Crystal record: CaZnBiF (P4/nmm)

CaZnBiF was derived from CaCdBiF (P4/nmm; itself made from BaCdSbF by substitution) by replacing Cd by Zn.

Method
Our DFT code relaxed the cell in r2SCAN, with our DFT code's soft PAW datasets, plane waves to 500 eV, Gaussian smearing of 0.1 eV. That geometry also served for the hybrid HSEsol (VASP). A copy was also relaxed with PBEsol (our DFT code) and the machine-learned potential PET-MAD-S 1.6.

Computing times, on virtual CPUs of a shared Intel Xeon (Granite Rapids) server
Method | k-points | One run
r2SCAN (our DFT code) | 9×9×4 | 53 s on 1 CPU
r2SCAN (VASP) | 9×9×4 | not given
PBEsol (our DFT code) | 9×9×4 | 41 s on 1 CPU
HSEsol (VASP) | 5×5×2 | not given
PET-MAD-S 1.6 | n/a | under 1 s on 1 CPU
One run is the wall time to compute the 8-atom cell from scratch, at fixed geometry with those k-points, plus any analysis of its bands, orbitals and charges, which differs between methods.

Spin-orbit coupling is left out of the properties listed below, though the crystal holds Bi.

Structure
{"space_group": "P4/nmm (No. 129, origin choice 1)", "abc_angstrom": [4.223, 4.223, 9.346], "angles": [90, 90, 90], "sites": [["F", "2b", 0, 0, 0.5], ["Ca", "2c", 0.5, 0, 0.376], ["Zn", "2a", 0, 0, 0], ["Bi", "2c", 0, 0.5, 0.1937]]}

Ca has 4 F at 2.41 Å.

Properties
Property | Method and value
Band gap (eV) | r2SCAN gives 0.48, HSEsol gives 0.74, PBEsol gives 0.19
Formation energy (eV/atom) | r2SCAN gives −1.774, PBEsol gives −1.613, PET-MAD-S 1.6 gives −1.774
Volume per atom (Å³) | r2SCAN gives 20.84, PBEsol gives 20.38, PET-MAD-S 1.6 gives 20.99
Harmonic-mean electron mass (m_e) | r2SCAN gives 0.179
Harmonic-mean hole mass (m_e) | r2SCAN gives 0.32
Highest TO phonon at Γ (cm⁻¹) | PBEsol gives 248, PET-MAD-S 1.6 gives 255

In r2SCAN the gap is indirect; the valence edge is mainly Bi p; the conduction edge is mainly Zn s.

Stability
At 0 K, PBEsol finds it unstable against strain.